Relaxed structures: NaCuSe

Biaxial strain was applied to NaCuSe in the (001) plane. Positive strain is tensile. Indices refer to the conventional cell of the ordered crystal (Cmme). The atoms and the rest of the lattice relaxed, so that the only stress is the imposed one.

NaCuSe (Cmme), relaxed in r2SCAN (VASP) (doubtful: it relaxed to a cell whose proportions differ from the given one's by over 8%):
{"group": "Cmme", "cell": {"a": 6.816, "b": 8.169, "c": 5.307}, "sites": [["Cu", "4f", 0.25, 0.25, 0.5], ["Na", "4a", 0.25, 0, 0], ["Se", "4g", 0, 0.25, 0.7791]]}

NaCuSe (Cmme), relaxed in TM (VASP):
{"group": "Cmme", "cell": {"a": 6.933, "b": 8.408, "c": 4.84}, "sites": [["Cu", "4f", 0.25, 0.25, 0.5], ["Na", "4a", 0.25, 0, 0], ["Se", "4g", 0, 0.25, 0.2]]}

NaCuSe (Cmme), relaxed in AM05 (SIESTA):
{"group": "Cmme", "cell": {"a": 6.854, "b": 8.585, "c": 5.102}, "sites": [["Cu", "4f", 0.25, 0.25, 0.5], ["Na", "4a", 0.25, 0, 0], ["Se", "4g", 0, 0.25, 0.797]]}

NaCuSe (Cmme), -2% biaxial strain in the (001) plane, relaxed in PBEsol (VASP):
{"group": "Cmme", "cell": {"a": 6.71, "b": 8.369, "c": 5.195}, "sites": [["Cu", "4f", 0.25, 0.25, 0.5], ["Na", "4a", 0.25, 0, 0], ["Se", "4g", 0, 0.25, 0.2123]]}

NaCuSe (Cmme), -2% biaxial strain in the (001) plane, relaxed in r2SCAN (VASP) (doubtful: it relaxed to a cell whose proportions differ from the given one's by over 8%):
{"group": "Cmme", "cell": {"a": 6.68, "b": 8.004, "c": 5.521}, "sites": [["Cu", "4f", 0.25, 0.25, 0.5], ["Na", "4a", 0.25, 0, 0], ["Se", "4g", 0, 0.25, 0.7751]]}

NaCuSe (Cmme), -2% biaxial strain in the (001) plane, relaxed in AM05 (SIESTA):
{"group": "Cmme", "cell": {"a": 6.717, "b": 8.419, "c": 5.317}, "sites": [["Cu", "4f", 0.25, 0.25, 0.5], ["Na", "4a", 0.25, 0, 0], ["Se", "4g", 0, 0.25, 0.2085]]}

NaCuSe (Cmme), -1% biaxial strain in the (001) plane, relaxed in PBEsol (VASP):
{"group": "Cmme", "cell": {"a": 6.779, "b": 8.454, "c": 5.089}, "sites": [["Cu", "4f", 0.25, 0.25, 0.5], ["Na", "4a", 0.25, 0, 0], ["Se", "4g", 0, 0.25, 0.7903]]}

NaCuSe (Cmme), -1% biaxial strain in the (001) plane, relaxed in r2SCAN (VASP) (doubtful: it relaxed to a cell whose proportions differ from the given one's by over 8%):
{"group": "Cmme", "cell": {"a": 6.748, "b": 8.086, "c": 5.422}, "sites": [["Cu", "4f", 0.25, 0.25, 0.5], ["Na", "4a", 0.25, 0, 0], ["Se", "4g", 0, 0.25, 0.7768]]}

NaCuSe (Cmme), -1% biaxial strain in the (001) plane, relaxed in AM05 (SIESTA):
{"group": "Cmme", "cell": {"a": 6.785, "b": 8.505, "c": 5.199}, "sites": [["Cu", "4f", 0.25, 0.25, 0.5], ["Na", "4a", 0.25, 0, 0], ["Se", "4g", 0, 0.25, 0.2053]]}

NaCuSe (Cmme), +1% biaxial strain in the (001) plane, relaxed in PBEsol (VASP):
{"group": "Cmme", "cell": {"a": 6.915, "b": 8.625, "c": 4.875}, "sites": [["Cu", "4f", 0.25, 0.25, 0.5], ["Na", "4a", 0.25, 0, 0], ["Se", "4g", 0, 0.25, 0.7959]]}

NaCuSe (Cmme), +1% biaxial strain in the (001) plane, relaxed in r2SCAN (VASP) (doubtful: it relaxed to a cell whose proportions differ from the given one's by over 8%):
{"group": "Cmme", "cell": {"a": 6.884, "b": 8.249, "c": 5.21}, "sites": [["Cu", "4f", 0.25, 0.25, 0.5], ["Na", "4a", 0.25, 0, 0], ["Se", "4g", 0, 0.25, 0.7809]]}

NaCuSe (Cmme), +1% biaxial strain in the (001) plane, relaxed in AM05 (SIESTA):
{"group": "Cmme", "cell": {"a": 6.922, "b": 8.677, "c": 4.994}, "sites": [["Cu", "4f", 0.25, 0.25, 0.5], ["Na", "4a", 0.25, 0, 0], ["Se", "4g", 0, 0.25, 0.8]]}

NaCuSe (Cmme), +2% biaxial strain in the (001) plane, relaxed in PBEsol (VASP):
{"group": "Cmme", "cell": {"a": 6.984, "b": 8.71, "c": 4.779}, "sites": [["Cu", "4f", 0.25, 0.25, 0.5], ["Na", "4a", 0.25, 0, 0], ["Se", "4g", 0, 0.25, 0.7983]]}

NaCuSe (Cmme), +2% biaxial strain in the (001) plane, relaxed in r2SCAN (VASP) (doubtful: it relaxed to a cell whose proportions differ from the given one's by over 8%):
{"group": "Cmme", "cell": {"a": 6.952, "b": 8.331, "c": 5.112}, "sites": [["Cu", "4f", 0.25, 0.25, 0.5], ["Na", "4a", 0.25, 0, 0], ["Se", "4g", 0, 0.25, 0.2173]]}

NaCuSe (Cmme), +2% biaxial strain in the (001) plane, relaxed in TM (VASP):
{"group": "Cmme", "cell": {"a": 7.072, "b": 8.581, "c": 4.627}, "sites": [["Cu", "4f", 0.25, 0.25, 0.5], ["Na", "4a", 0.25, 0, 0], ["Se", "4g", 0, 0.25, 0.8066]]}

NaCuSe (Cmme), +2% biaxial strain in the (001) plane, relaxed in AM05 (SIESTA):
{"group": "Cmme", "cell": {"a": 6.991, "b": 8.763, "c": 4.89}, "sites": [["Cu", "4f", 0.25, 0.25, 0.5], ["Na", "4a", 0.25, 0, 0], ["Se", "4g", 0, 0.25, 0.1971]]}

NaCuSe (Cmme), +2% biaxial strain in the (001) plane, other dimensions held, relaxed in PBEsol (VASP):
{"group": "Cmme", "cell": {"a": 6.984, "b": 8.71, "c": 4.982}, "sites": [["Cu", "4f", 0.25, 0.25, 0.5], ["Na", "4a", 0.25, 0, 0], ["Se", "4g", 0, 0.25, 0.7876]]}

NaCuSe (Cmme), +2% biaxial strain in the (001) plane, other dimensions held, relaxed in r2SCAN (VASP) (doubtful: it relaxed to a cell whose proportions differ from the given one's by over 8%):
{"group": "Cmme", "cell": {"a": 6.952, "b": 8.331, "c": 5.308}, "sites": [["Cu", "4f", 0.25, 0.25, 0.5], ["Na", "4a", 0.25, 0, 0], ["Se", "4g", 0, 0.25, 0.2253]]}

NaCuSe (Cmme), +2% biaxial strain in the (001) plane, other dimensions held, relaxed in AM05 (SIESTA):
{"group": "Cmme", "cell": {"a": 6.991, "b": 8.763, "c": 5.098}, "sites": [["Cu", "4f", 0.25, 0.25, 0.5], ["Na", "4a", 0.25, 0, 0], ["Se", "4g", 0, 0.25, 0.2075]]}
